Relaxed structures: AlInGa2PSb3

The Al and In atoms of AlInGa2PSb3 were arranged in different patterns on the sites that they share. All patterns used one cell of 24 atoms with 6 of these sites, and the atoms and the lattice relaxed.

AlInGa2PSb3 (P1), relaxed in PBEsol (VASP):
24
Lattice="4.2726 4.2795 -6.075 -4.2743 4.3149 6.0989 8.5287 -4.282 6.0616" pbc="T T T"
Sb 4.271 2.143 -1.403
Sb 8.538 2.142 -1.408
Ga -0.002 8.573 0.03
Ga -0.003 4.288 0.155
Ga 4.264 4.288 0.151
Sb 2.134 0.083 1.501
Sb 6.402 0.083 1.496
Sb 10.669 0.082 1.492
P 2.13 4.229 1.461
P 6.397 4.228 1.456
Al 2.128 2.319 2.956
Al 6.395 2.318 2.952
In 2.13 6.311 2.959
Sb -0.006 2.165 4.576
Sb 4.261 2.164 4.571
Sb 8.528 2.163 4.567
Sb 8.533 -2.138 4.663
Ga -0.007 4.293 6.101
Ga 4.26 4.292 6.097
Ga 4.259 0.007 6.221
P 6.391 -0.053 7.527
Al 6.389 -1.962 9.023
In 2.124 2.031 9.029
In 6.391 2.03 9.025

AlInGa2PSb3 (P1), relaxed in r2SCAN (VASP):
24
Lattice="4.2915 4.2937 -6.0954 -4.2915 4.3295 6.1208 8.5689 -4.2936 6.0855" pbc="T T T"
Sb 4.289 2.153 -1.404
Sb 8.575 2.153 -1.407
Ga 0.011 8.602 0.03
Ga -0.01 4.307 0.157
Ga 4.277 4.307 0.153
Sb 2.154 0.082 1.502
Sb 6.441 0.082 1.499
Sb 10.727 0.082 1.496
P 2.135 4.24 1.477
P 6.422 4.24 1.474
Al 2.138 2.321 2.964
Al 6.425 2.321 2.961
In 2.14 6.335 2.977
Sb -0.006 2.177 4.585
Sb 4.281 2.177 4.582
Sb 8.568 2.177 4.579
Sb 8.571 -2.141 4.685
Ga 0.007 4.308 6.122
Ga 4.293 4.308 6.119
Ga 4.272 0.014 6.245
P 6.417 -0.054 7.566
Al 6.42 -1.972 9.053
In 2.135 2.041 9.069
In 6.422 2.041 9.066

AlInGa2PSb3 (P1), relaxed in LDA (CP2K):
24
Lattice="4.238 4.2431 -6.0221 -4.2392 4.276 6.0446 8.4599 -4.2449 6.0095" pbc="T T T"
Sb 4.239 2.127 -1.393
Sb 8.471 2.127 -1.398
Ga -0.004 8.502 0.027
Ga 4.231 4.252 0.147
Ga -0.001 4.253 0.151
P 6.347 4.185 1.447
Sb 2.115 0.085 1.485
Sb 6.347 0.084 1.481
Sb 10.58 0.084 1.477
P 2.114 4.186 1.451
Al 2.111 2.287 2.938
Al 6.343 2.287 2.934
In 2.115 6.26 2.932
Sb -0.006 2.147 4.533
Sb 4.227 2.147 4.529
Sb 8.459 2.146 4.525
Sb 8.466 -2.117 4.62
Ga -0.009 4.258 6.045
Ga 4.223 4.258 6.041
Ga 4.226 0.008 6.165
P 6.341 -0.058 7.465
In 6.342 2.016 8.946
Al 6.338 -1.957 8.952
In 2.11 2.016 8.95

AlInGa2PSb3 (P1), P1 order with 83% unlike pairs, relaxed in r2SCAN (VASP):
24
Lattice="4.2884 4.3196 -6.0854 -4.2907 4.3005 6.1177 8.5744 -4.3229 6.0812" pbc="T T T"
Sb 8.653 2.082 -1.455
Sb 4.311 2.092 -1.353
Ga 0 8.572 0.045
Ga 0 4.198 0.175
Ga 4.293 4.274 0.176
Sb 6.432 -0.161 1.517
Sb 2.143 0.023 1.511
Sb 10.72 -0.011 1.514
P 2.141 4.153 1.493
P 6.429 4.309 1.499
Al 2.132 2.243 2.98
In 6.433 2.202 3.011
In 2.144 6.26 2.989
Sb 8.474 -2.24 4.608
Sb -0.021 2.086 4.568
Sb 4.197 2.077 4.659
Sb 8.673 2.071 4.68
Ga 0.002 4.188 6.134
Ga 4.286 4.227 6.132
Ga 4.283 -0.086 6.256
P 6.427 -0.159 7.579
Al 6.429 -2.088 9.043
Al 2.135 1.9 9.06
In 6.432 1.926 9.108

AlInGa2PSb3 (P1), P1 order with 83% unlike pairs, relaxed in LDA (CP2K):
24
Lattice="4.2352 4.2671 -6.0121 -4.2383 4.2485 6.0436 8.4609 -4.2717 6.0021" pbc="T T T"
Sb 8.543 2.057 -1.438
Sb 4.26 2.065 -1.341
Ga -0.006 8.465 0.048
Ga -0.004 4.142 0.167
Ga 4.23 4.22 0.166
Sb 6.348 -0.158 1.499
Sb 2.114 0.024 1.495
Sb 10.578 -0.011 1.497
P 2.11 4.102 1.466
P 6.344 4.259 1.468
In 2.118 6.184 2.948
Al 2.105 2.211 2.95
In 6.352 2.178 2.967
Sb 8.364 -2.219 4.546
Sb -0.022 2.061 4.513
Sb 8.559 2.042 4.621
Sb 4.146 2.053 4.597
Ga -0.005 4.139 6.06
Ga 4.226 4.173 6.055
Ga 4.225 -0.081 6.172
P 6.339 -0.157 7.475
Al 6.341 -2.068 8.936
Al 2.101 1.883 8.952
In 6.348 1.901 8.992

AlInGa2PSb3 (P1), P1 order with 50% unlike pairs, relaxed in PBEsol (VASP):
24
Lattice="4.2675 4.3051 -6.0655 -4.2719 4.2883 6.0978 8.5351 -4.3115 6.0609" pbc="T T T"
Sb 4.349 2.077 -1.45
Sb 8.444 2.076 -1.468
Ga 4.273 4.24 0.14
Ga 0.026 8.51 0.124
Ga 0.017 4.221 0.225
Sb 6.394 -0.086 1.444
P 6.396 4.223 1.42
Sb 10.638 0.003 1.504
P 2.155 4.221 1.549
Sb 2.164 -0.07 1.597
Al 2.13 2.238 2.975
In 6.408 2.199 2.989
Al 2.134 6.201 2.968
Sb -0.023 2.078 4.547
Sb 4.188 2.06 4.641
Sb 8.556 -2.237 4.722
Sb 8.623 2.07 4.677
Ga -0.034 4.194 6.082
Ga 4.259 4.219 6.075
Ga 4.237 -0.105 6.212
P 6.37 -0.158 7.531
Al 6.388 -2.07 9.015
In 6.4 1.921 9.047
In 2.139 1.919 9.074

AlInGa2PSb3 (P1), P1 order with 50% unlike pairs, relaxed in r2SCAN (VASP):
24
Lattice="4.2878 4.3197 -6.0894 -4.2902 4.3003 6.1214 8.5712 -4.3232 6.0838" pbc="T T T"
Sb 4.369 2.08 -1.461
Sb 8.481 2.087 -1.478
Ga 4.296 4.254 0.133
Ga 0.033 8.543 0.118
Ga 0.014 4.234 0.234
Sb 6.424 -0.087 1.443
P 6.425 4.236 1.427
Sb 10.69 0.007 1.501
Sb 2.173 -0.073 1.6
P 2.164 4.232 1.569
Al 2.14 2.24 2.989
In 6.436 2.201 3.001
Al 2.145 6.221 2.983
Sb -0.023 2.087 4.56
Sb 8.593 -2.236 4.739
Sb 4.206 2.074 4.658
Sb 8.662 2.078 4.696
Ga -0.034 4.207 6.105
Ga 4.279 4.24 6.097
Ga 4.252 -0.1 6.235
P 6.392 -0.166 7.572
Al 6.414 -2.085 9.052
In 2.148 1.926 9.109
In 6.427 1.932 9.081

AlInGa2PSb3 (P1), P1 order with 50% unlike pairs, relaxed in LDA (CP2K):
24
Lattice="4.2328 4.2674 -6.013 -4.2366 4.2494 6.0444 8.4635 -4.2731 6.0075" pbc="T T T"
Sb 8.373 2.059 -1.46
Sb 4.313 2.06 -1.44
Ga 4.233 4.204 0.137
Ga 0.027 8.435 0.118
Ga 0.019 4.184 0.223
Sb 6.342 -0.085 1.428
P 6.344 4.186 1.404
Sb 10.551 0.005 1.486
P 2.137 4.184 1.546
Sb 2.146 -0.07 1.579
Al 2.115 6.159 2.95
Al 2.112 2.206 2.956
In 6.353 2.176 2.964
Sb -0.024 2.06 4.504
Sb 4.151 2.044 4.599
Sb 8.551 2.051 4.634
Sb 8.485 -2.215 4.679
Ga -0.032 4.158 6.027
Ga 4.223 4.184 6.019
Ga 4.205 -0.104 6.153
P 6.316 -0.164 7.468
Al 6.334 -2.065 8.944
In 2.122 1.904 8.996
In 6.345 1.907 8.967
